Relaxed structures: BiTeS

In BiTeS, every Bi atom was replaced by P, As or Sb. Each began in the structure of BiTeS, and the atoms and the lattice relaxed within its symmetry.

SbTeS (C2/m), held on the lattice of BiTeS, relaxed in PBEsol:
{"group": "C2/m", "cell": {"a": 15.139, "b": 4.244, "c": 5.666, "beta": 96.31}, "sites": [["S", "4i", 0.1939, 0, 0.6974], ["Sb", "4i", 0.1819, 0, 0.2565], ["Te", "4i", 0.0336, 0.5, 0.2438]]}
